Relaxed structures: SnGe4S2Te3

One point defect at a time was put into SnGe4S2Te3: S-on-Ge antisite (site 1 of 4); Te vacancy (site 1 of 3). The perfect cell has 30 atoms. Its lattice was held, and the atoms relaxed.

SnGe4S2Te3 (Cm), relaxed in PBEsol (GPAW):
{"group": "Cm", "cell": {"a": 7.035, "b": 4.062, "c": 17.054, "beta": 97.9}, "sites": [["Ge", "2a", 0.0016, 0, 0.0024], ["Ge", "2a", 0.1984, 0, 0.5924], ["Ge", "2a", 0.2969, 0.5, 0.3812], ["Ge", "2a", 0.4054, 0, 0.2138], ["S", "2a", 0.1027, 0, 0.312], ["S", "2a", 0.396, 0.5, 0.6934], ["Sn", "2a", 0.0924, 0.5, 0.7765], ["Te", "2a", 0.2056, 0.5, 0.1201], ["Te", "2a", 0.3022, 0, 0.9093], ["Te", "2a", 0.4987, 0, 0.499]]}

SnGe4S2Te3 (Cm), relaxed in AM05 (VASP):
{"group": "Cm", "cell": {"a": 7.054, "b": 4.073, "c": 17.199, "beta": 97.86}, "sites": [["Ge", "2a", 0.0953, 0.5, 0.7873], ["Ge", "2a", 0.2032, 0, 0.6194], ["Ge", "2a", 0.3018, 0.5, 0.4083], ["Ge", "2a", 0.4991, 0.5, 0.9984], ["S", "2a", 0.1033, 0, 0.3052], ["S", "2a", 0.3965, 0.5, 0.6873], ["Sn", "2a", 0.4079, 0, 0.2238], ["Te", "2a", 0.0009, 0.5, 0.5004], ["Te", "2a", 0.1976, 0.5, 0.0901], ["Te", "2a", 0.2942, 0, 0.8798]]}

SnGe4S2Te3 (Cm), relaxed in r2SCAN (VASP):
{"group": "Cm", "cell": {"a": 7.072, "b": 4.083, "c": 18.219, "beta": 97.43}, "sites": [["Ge", "2a", 0.1952, 0, 0.5863], ["Ge", "2a", 0.2932, 0.5, 0.3782], ["Ge", "2a", 0.4016, 0, 0.2057], ["Ge", "2a", 0.499, 0.5, 0.9968], ["S", "2a", 0.1061, 0, 0.3179], ["S", "2a", 0.4007, 0.5, 0.7017], ["Sn", "2a", 0.0918, 0.5, 0.7747], ["Te", "2a", 0.0007, 0.5, 0.5028], ["Te", "2a", 0.2071, 0.5, 0.1222], ["Te", "2a", 0.3046, 0, 0.9138]]}

SnGe4S2Te3 (Cm), relaxed in LDA (SIESTA):
{"group": "Cm", "cell": {"a": 7.048, "b": 4.069, "c": 16.981, "beta": 97.95}, "sites": [["Ge", "2a", 0.0941, 0.5, 0.7854], ["Ge", "2a", 0.203, 0, 0.618], ["Ge", "2a", 0.3014, 0.5, 0.4064], ["Ge", "2a", 0.4982, 0.5, 0.9972], ["S", "2a", 0.1043, 0, 0.308], ["S", "2a", 0.3976, 0.5, 0.6891], ["Sn", "2a", 0.4075, 0, 0.223], ["Te", "2a", 0.0014, 0.5, 0.501], ["Te", "2a", 0.198, 0.5, 0.0915], ["Te", "2a", 0.2944, 0, 0.8803]]}

A neutral S-on-Ge antisite (site 1 of 4) in SnGe4S2Te3 (Cm), 30-atom cell, relaxed in PBEsol (GPAW):
30
Lattice="0 7.0348 0 6.0924 -3.5174 0 -2.0308 -1.1725 -16.8921" pbc="T T T"
Ge 2.086 -1.287 -16.824
Ge -0.072 2.451 -16.824
Te -0.044 -0.025 -14.929
Te 4.076 -0.049 -14.844
Te 1.995 3.554 -14.844
Ge 4.043 -2.349 -13.31
Ge 1.898 1.096 -13.27
Ge -0.012 4.676 -13.31
S 2.021 -1.051 -11.658
S 0.1 2.275 -11.658
S 4.046 2.336 -11.6
Ge -0.082 -0.047 -10.416
Ge 3.929 0.031 -10.449
Ge 1.991 3.387 -10.449
Te 2.098 1.211 -8.484
Te 4.107 -2.321 -8.442
Te 0.043 4.717 -8.442
Ge 4.09 2.361 -6.93
Ge 1.992 -1.19 -6.81
Ge -0.034 2.32 -6.81
S 0.245 0.141 -5.248
S 4.198 -0.106 -5.15
S 2.007 3.688 -5.15
Sn 2.099 1.212 -3.844
Sn 4.04 -2.337 -3.661
Sn -0.004 4.668 -3.661
Te 2.171 -1.116 -1.657
Te 0.119 2.438 -1.657
Te 4.057 2.342 -1.422
S 5.752 3.321 -0.078

A neutral S-on-Ge antisite (site 1 of 4) in SnGe4S2Te3 (Cm), 30-atom cell, relaxed in AM05 (VASP):
30
Lattice="0 7.0541 0 6.1091 -3.5271 0 -2.0364 -1.1757 -17.0372" pbc="T T T"
Ge 2.118 -1.309 -16.994
Ge -0.075 2.489 -16.994
Te 4.09 -0.051 -14.976
Te -0.043 -0.025 -15.046
Te 2.001 3.568 -14.976
Ge 4.061 -2.356 -13.457
Ge -0.01 4.695 -13.457
Ge 1.894 1.094 -13.373
S 2.01 -1.007 -11.754
S 0.133 2.244 -11.754
S 4.038 2.331 -11.68
Ge -0.071 -0.041 -10.508
Ge 3.894 0.058 -10.538
Ge 1.997 3.344 -10.538
Te 4.115 -2.328 -8.496
Te 2.102 1.213 -8.547
Te 0.042 4.727 -8.496
Ge 4.114 2.375 -7.009
Ge 1.988 -1.212 -6.86
Ge -0.055 2.328 -6.86
S 0.261 0.15 -5.283
S 4.226 -0.131 -5.166
S 2 3.725 -5.166
Sn 2.123 1.226 -3.905
Sn 4.059 -2.353 -3.69
Sn -0.008 4.692 -3.69
Te 2.197 -1.109 -1.677
Te 0.138 2.457 -1.677
Te 4.042 2.334 -1.41
S 5.746 3.317 -0.103

A neutral S-on-Ge antisite (site 1 of 4) in SnGe4S2Te3 (Cm), 30-atom cell, relaxed in r2SCAN (VASP):
30
Lattice="0 7.0725 0 6.1249 -3.5362 0 -2.0416 -1.1787 -18.0659" pbc="T T T"
Te -0.093 -0.054 -15.818
Te 4.04 -0.085 -15.798
Te 1.946 3.542 -15.798
Ge 4.01 -2.417 -14.358
Ge -0.088 4.681 -14.358
Ge 1.909 1.102 -14.224
S 1.989 -0.922 -12.343
S 0.196 2.183 -12.343
S 3.936 2.272 -12.283
Ge 0.097 0.056 -11.146
Ge 3.804 0.12 -11.15
Ge 2.006 3.234 -11.15
Te 2.087 1.205 -8.993
Te 4.114 -2.351 -8.883
Te 0.021 4.738 -8.883
Ge 4.127 2.383 -7.476
Ge 1.999 -1.232 -7.326
Ge -0.068 2.347 -7.326
S 0.33 0.191 -5.562
S 4.259 -0.17 -5.408
S 1.982 3.774 -5.408
Sn 2.171 1.254 -4.232
Sn 4.108 -2.384 -4.017
Sn -0.011 4.75 -4.017
Te 2.293 -1.107 -1.872
Te 0.188 2.539 -1.872
Te 4.07 2.35 -1.344
Ge 4.237 -0.19 -0.212
Ge 1.954 3.765 -0.212
S 5.761 3.326 -0.077

A neutral S-on-Ge antisite (site 1 of 4) in SnGe4S2Te3 (Cm), 30-atom cell, relaxed in LDA (SIESTA):
30
Lattice="0 7.0481 0 6.1038 -3.524 0 -2.0346 -1.1747 -16.8179" pbc="T T T"
Ge 2.063 -1.268 -16.74
Ge -0.067 2.421 -16.74
Te -0.058 -0.033 -14.885
Te 4.065 -0.038 -14.786
Te 2 3.54 -14.786
Ge 4.034 -2.354 -13.23
Ge 1.911 1.103 -13.224
Ge -0.022 4.67 -13.23
S 2.035 -1.122 -11.607
S 0.046 2.324 -11.607
S 4.063 2.346 -11.585
Ge -0.093 -0.054 -10.369
Ge 3.978 -0.002 -10.397
Ge 1.987 3.445 -10.397
Te 4.115 -2.328 -8.412
Te 2.096 1.21 -8.445
Te 0.041 4.728 -8.412
Ge 4.076 2.353 -6.856
Ge 2.009 -1.169 -6.784
Ge -0.008 2.324 -6.784
S 4.184 -0.064 -5.167
S 0.209 0.121 -5.208
S 2.037 3.656 -5.167
Sn 2.1 1.212 -3.792
Sn 4.053 -2.325 -3.658
Sn 0.013 4.673 -3.658
Te 2.142 -1.121 -1.648
Te 0.1 2.415 -1.648
Te 4.115 2.376 -1.427
S 5.849 3.377 -0.026

A neutral Te vacancy (site 1 of 3) in SnGe4S2Te3 (Cm), 30-atom cell, relaxed in PBEsol (GPAW):
29
Lattice="0 7.0348 0 6.0924 -3.5174 0 -2.0308 -1.1725 -16.8921" pbc="T T T"
Ge 1.974 -0.524 -16.889
Ge 0.533 1.971 -16.889
Ge 4.024 2.323 -16.837
Te -0.091 -0.053 -15.055
Te 4.038 -0.016 -15.041
Te 2.005 3.505 -15.041
Ge 2.171 1.254 -13.398
Ge 4.049 -2.179 -13.179
Ge 0.137 4.596 -13.179
S 2.019 -1.383 -11.797
S 3.972 2.293 -11.769
S -0.188 2.44 -11.797
Ge 4.083 0.122 -10.384
Ge 2.148 3.475 -10.384
Ge -0.006 -0.003 -10.296
Te 4.019 -2.409 -8.585
Te -0.076 4.685 -8.585
Te 1.975 1.14 -8.486
Ge 4.055 2.341 -7.024
Ge 2.034 -1.172 -6.586
Ge 0.002 2.348 -6.586
S 3.984 -0.49 -5.16
S 0.338 0.195 -5.159
S 1.567 3.695 -5.16
Sn 4.105 -2.57 -3.543
Sn 2.195 1.267 -3.495
Sn -0.173 4.84 -3.543
Te 2.01 -1.208 -1.671
Te -0.041 2.344 -1.671

A neutral Te vacancy (site 1 of 3) in SnGe4S2Te3 (Cm), 30-atom cell, relaxed in AM05 (VASP):
29
Lattice="0 7.0541 0 6.1091 -3.5271 0 -2.0364 -1.1757 -17.0372" pbc="T T T"
Ge 1.994 -0.487 -17.008
Ge 0.575 1.97 -17.008
Ge 4.051 2.339 -16.975
Te -0.083 -0.048 -15.199
Te 4.053 -0.003 -15.172
Te 2.024 3.512 -15.172
Ge 2.193 1.266 -13.534
Ge 4.066 -2.159 -13.283
Ge 0.164 4.601 -13.283
S 2.038 -1.425 -11.909
S 3.98 2.298 -11.874
S -0.215 2.477 -11.909
Ge 4.09 0.141 -10.485
Ge 2.167 3.471 -10.485
Ge -0.033 -0.019 -10.36
Te 4.02 -2.416 -8.687
Te -0.082 4.69 -8.687
Te 1.958 1.13 -8.566
Ge 4.044 2.335 -7.16
Ge 2.028 -1.174 -6.606
Ge -0.003 2.343 -6.606
S 3.986 -0.522 -5.193
S 0.36 0.208 -5.185
S 1.541 3.713 -5.193
Sn 4.115 -2.572 -3.554
Sn -0.17 4.85 -3.554
Sn 2.189 1.264 -3.512
Te 2.008 -1.205 -1.705
Te -0.039 2.341 -1.705

A neutral Te vacancy (site 1 of 3) in SnGe4S2Te3 (Cm), 30-atom cell, relaxed in r2SCAN (VASP):
29
Lattice="0 7.0725 0 6.1249 -3.5362 0 -2.0416 -1.1787 -18.0659" pbc="T T T"
Ge 2.029 -0.395 -17.905
Ge 0.672 1.955 -17.905
Ge 4.06 2.344 -17.705
Te -0.044 -0.025 -16.185
Te 4.04 0.034 -16.06
Te 2.049 3.482 -16.06
Ge 2.293 1.324 -14.292
Ge 4.133 -2.104 -14.059
Ge 0.244 4.631 -14.059
S 2.14 -1.536 -12.757
S -0.26 2.622 -12.757
S 3.979 2.297 -12.715
Ge 4.131 0.245 -11.193
Ge 2.278 3.455 -11.193
Ge 0.101 0.058 -10.921
Te 4.09 -2.398 -9.474
Te -0.031 4.741 -9.474
Te 1.998 1.154 -9.184
Ge 4.116 2.376 -7.97
Ge 1.954 -1.227 -6.782
Ge -0.086 2.305 -6.782
S 0.491 0.284 -5.49
S 3.953 -0.8 -5.43
S 1.283 3.823 -5.43
Sn 3.957 -2.666 -3.574
Sn 2.124 1.226 -3.621
Sn -0.33 4.76 -3.574
Te 1.905 -1.222 -1.949
Te -0.106 2.261 -1.949

A neutral Te vacancy (site 1 of 3) in SnGe4S2Te3 (Cm), 30-atom cell, relaxed in LDA (SIESTA):
29
Lattice="0 7.0481 0 6.1038 -3.524 0 -2.0346 -1.1747 -16.8179" pbc="T T T"
Ge 4.019 2.32 -16.777
Te 4.04 -0.045 -14.965
Te 1.981 3.521 -14.965
Te -0.103 -0.06 -14.943
Ge 2.157 1.245 -13.307
Ge 4.088 -2.235 -13.15
Ge 0.109 4.658 -13.15
S 1.969 -1.323 -11.713
S 3.989 2.303 -11.701
S -0.161 2.367 -11.713
Ge 0.076 0.044 -10.298
Ge 4.112 0.102 -10.326
Ge 2.145 3.51 -10.326
Te 4.022 -2.412 -8.501
Te -0.077 4.689 -8.501
Te 1.998 1.153 -8.414
Ge 4.133 2.386 -6.865
Ge 2.073 -1.176 -6.63
Ge 0.018 2.383 -6.63
S 0.243 0.14 -5.171
S 3.978 -0.416 -5.147
S 1.629 3.653 -5.147
Sn 4.112 -2.569 -3.573
Sn -0.169 4.846 -3.573
Sn 2.203 1.272 -3.525
Te 2.001 -1.233 -1.631
Te -0.067 2.349 -1.631
Ge 4.017 0.571 -0.032
Ge 2.503 3.193 -0.032
